W2CrTeO12 (Imm2)

W2CrTeO12 was built from WMoO6 (Imma; itself made from WO3 by substitution) by replacing 50% of the Mo by Cr in an ordered pattern, then replacing Mo by Te.

Structure relaxed by PBEsol in the program VASP. Relaxed separately: the machine-learned potential PET-OMat-S.

Computing times, on virtual CPUs of a shared server
Method | k-points | One run
PBEsol (VASP) | 6×6×6 | 1.7 min on 6 CPUs
PET-OMat-S | n/a | under 1 s on 1 CPU
One run is the wall time to compute the 16-atom cell from scratch, at fixed geometry with those k-points, plus any analysis of its bands, orbitals and charges, which differs between methods.

A machine-learned potential finds that this structure, once disturbed, distorts and gains at least 47 meV per atom. The properties listed below are for a state with no moment on Cr. Spin-orbit coupling is left out of the properties listed below, though the crystal holds Te and W.

data_W2CrTeO12
_symmetry_space_group_name_H-M 'Imm2'
_symmetry_Int_Tables_number 44
_cell_length_a 7.444
_cell_length_b 7.47
_cell_length_c 7.661
_cell_angle_alpha 90
_cell_angle_beta 90
_cell_angle_gamma 90
loop_
_atom_site_label
_atom_site_fract_x
_atom_site_fract_y
_atom_site_fract_z
O1 0 0 0.257
O2 0.5 0 0.2455
O3 0.244 0 0.5
O4 0 0.2478 0.9933
O5 0.2491 0 0.9884
O6 0 0.2397 0.4975
O7 0 0 0.7403
O8 0 0.5 0.2454
Cr1 0 0 0.5307
Te1 0 0.5 0.4956
W1 0 0 0.0315
W2 0.5 0 0.4957

Cr has 6 O at 1.61 to 2.10 Å; Te has 6 O at 1.87 to 1.94 Å; W has 6 O at 1.73 to 2.23 Å.

Property | Method and value
Band gap (eV) | PBEsol gives 0.39
Formation energy (eV/atom) | PBEsol gives −1.634
Volume per atom (Å³) | PBEsol gives 13.31, PET-OMat-S gives 13.93

In PBEsol the gap is nearly direct; the valence edge is mainly O p; the conduction edge is mainly Cr d and O p.

At 0 K, PET-OMat-S finds it unstable, with imaginary vibration at the zone centre (down to 236i cm⁻¹).